Relaxed structures: HgSe

In HgSe, one Hg atom in 16 was replaced by Na, Hf or Ta. All runs used one cell of 32 atoms, in which the atoms and the lattice relaxed.

HgSe (F-43m), relaxed in r2SCAN+D3(BJ)-ATM:
{"group": "F-43m", "cell": {"a": 6.158}, "sites": [["Hg", "4a", 0, 0, 0], ["Se", "4c", 0.25, 0.25, 0.25]]}

Na substituting for Hg in HgSe (F-43m), 1 in 16, relaxed in r2SCAN:
{"group": "I-43m", "cell": {"a": 12.376}, "sites": [["Hg", "6b", 0, 0, 0.5], ["Hg", "24g", 0.003, 0.2503, 0.7497], ["Na", "2a", 0, 0, 0], ["Se", "8c", 0.1293, 0.1293, 0.8707], ["Se", "24g", 0.124, 0.124, 0.3739]]}

Na substituting for Hg in HgSe (F-43m), 1 in 16, relaxed in PBEsol:
{"group": "I-43m", "cell": {"a": 12.277}, "sites": [["Hg", "6b", 0, 0, 0.5], ["Hg", "24g", 0.0026, 0.2505, 0.7495], ["Na", "2a", 0, 0, 0], ["Se", "8c", 0.1299, 0.1299, 0.8701], ["Se", "24g", 0.124, 0.124, 0.3739]]}

Na substituting for Hg in HgSe (F-43m), 1 in 16, relaxed in r2SCAN+D3(BJ)-ATM:
{"group": "I-43m", "cell": {"a": 12.321}, "sites": [["Hg", "6b", 0, 0, 0.5], ["Hg", "24g", 0.0027, 0.2501, 0.7499], ["Na", "2a", 0, 0, 0], ["Se", "8c", 0.1289, 0.1289, 0.8711], ["Se", "24g", 0.1241, 0.1241, 0.374]]}

Na substituting for Hg in HgSe (F-43m), 1 in 16, relaxed in HSE06:
{"group": "I-43m", "cell": {"a": 12.363}, "sites": [["Hg", "6b", 0, 0, 0.5], ["Hg", "24g", 0.0035, 0.2503, 0.7497], ["Na", "2a", 0, 0, 0], ["Se", "8c", 0.1294, 0.1294, 0.8706], ["Se", "24g", 0.1239, 0.1239, 0.3738]]}

Hf substituting for Hg in HgSe (F-43m), 1 in 16, relaxed in r2SCAN:
{"group": "I-43m", "cell": {"a": 12.458}, "sites": [["Hf", "2a", 0, 0, 0], ["Hg", "6b", 0, 0, 0.5], ["Hg", "24g", 0.0053, 0.254, 0.254], ["Se", "8c", 0.1177, 0.1177, 0.8823], ["Se", "24g", 0.1243, 0.3751, 0.6249]]}

Hf substituting for Hg in HgSe (F-43m), 1 in 16, relaxed in PBEsol:
{"group": "I-43m", "cell": {"a": 12.345}, "sites": [["Hf", "2a", 0, 0, 0], ["Hg", "6b", 0, 0, 0.5], ["Hg", "24g", 0.0051, 0.2532, 0.2532], ["Se", "8c", 0.1184, 0.1184, 0.8816], ["Se", "24g", 0.124, 0.375, 0.625]]}

Hf substituting for Hg in HgSe (F-43m), 1 in 16, relaxed in r2SCAN+D3(BJ)-ATM:
{"group": "I-43m", "cell": {"a": 12.401}, "sites": [["Hf", "2a", 0, 0, 0], ["Hg", "6b", 0, 0, 0.5], ["Hg", "24g", 0.0045, 0.254, 0.254], ["Se", "8c", 0.1179, 0.1179, 0.8821], ["Se", "24g", 0.1247, 0.3753, 0.6247]]}

Hf substituting for Hg in HgSe (F-43m), 1 in 16, relaxed in HSE06:
{"group": "I-43m", "cell": {"a": 12.461}, "sites": [["Hf", "2a", 0, 0, 0], ["Hg", "6b", 0, 0, 0.5], ["Hg", "24g", 0.006, 0.254, 0.254], ["Se", "8c", 0.1178, 0.1178, 0.8822], ["Se", "24g", 0.1241, 0.3746, 0.6254]]}

Hf substituting for Hg in HgSe (F-43m), 1 in 16, relaxed in HISS:
{"group": "I-43m", "cell": {"a": 12.37}, "sites": [["Hf", "2a", 0, 0, 0], ["Hg", "6b", 0, 0, 0.5], ["Hg", "24g", 0.0055, 0.2542, 0.2542], ["Se", "8c", 0.1184, 0.1184, 0.8816], ["Se", "24g", 0.1244, 0.3748, 0.6252]]}

Ta substituting for Hg in HgSe (F-43m), 1 in 16, spin-polarized, relaxed in r2SCAN (doubtful):
{"group": "I-43m", "cell": {"a": 12.438}, "sites": [["Hg", "6b", 0, 0, 0.5], ["Hg", "24g", 0.0036, 0.253, 0.253], ["Se", "8c", 0.1138, 0.1138, 0.8862], ["Se", "24g", 0.1247, 0.3749, 0.6251], ["Ta", "2a", 0, 0, 0]]}

Ta substituting for Hg in HgSe (F-43m), 1 in 16, spin-polarized, relaxed in PBEsol (doubtful: the k-mesh, or the interpolation on it, may be too coarse):
{"group": "I-43m", "cell": {"a": 12.336}, "sites": [["Hg", "6b", 0, 0, 0.5], ["Hg", "24g", 0.0035, 0.2531, 0.2531], ["Se", "8c", 0.1136, 0.1136, 0.8864], ["Se", "24g", 0.1249, 0.1249, 0.375], ["Ta", "2a", 0, 0, 0]]}

Ta substituting for Hg in HgSe (F-43m), 1 in 16, spin-polarized, relaxed in r2SCAN+D3(BJ)-ATM (doubtful: the k-mesh, or the interpolation on it, may be too coarse):
{"group": "I-43m", "cell": {"a": 12.378}, "sites": [["Hg", "6b", 0, 0, 0.5], ["Hg", "24g", 0.0026, 0.2529, 0.2529], ["Se", "8c", 0.1142, 0.1142, 0.8858], ["Se", "24g", 0.125, 0.125, 0.3748], ["Ta", "2a", 0, 0, 0]]}
